Relaxed structures: GaAl2AsSb2

In GaAl2AsSb2, every Ga atom was replaced by B or In. Each began in the structure of GaAl2AsSb2, and the atoms and the lattice relaxed within its symmetry.

InAl2AsSb2 (Cm), held on the lattice of GaAl2AsSb2, relaxed in PBEsol:
{"group": "Cm", "cell": {"a": 14.026, "b": 4.233, "c": 5.975, "beta": 115.19}, "sites": [["Al", "2a", 0.0112, 0, 0.9996], ["Al", "2a", 0.1645, 0.5, 0.6885], ["As", "2a", 0.1589, 0, 0.8928], ["In", "2a", 0.3244, 0, 0.3113], ["Sb", "2a", 0.0086, 0.5, 0.2501], ["Sb", "2a", 0.3324, 0.5, 0.6076]]}
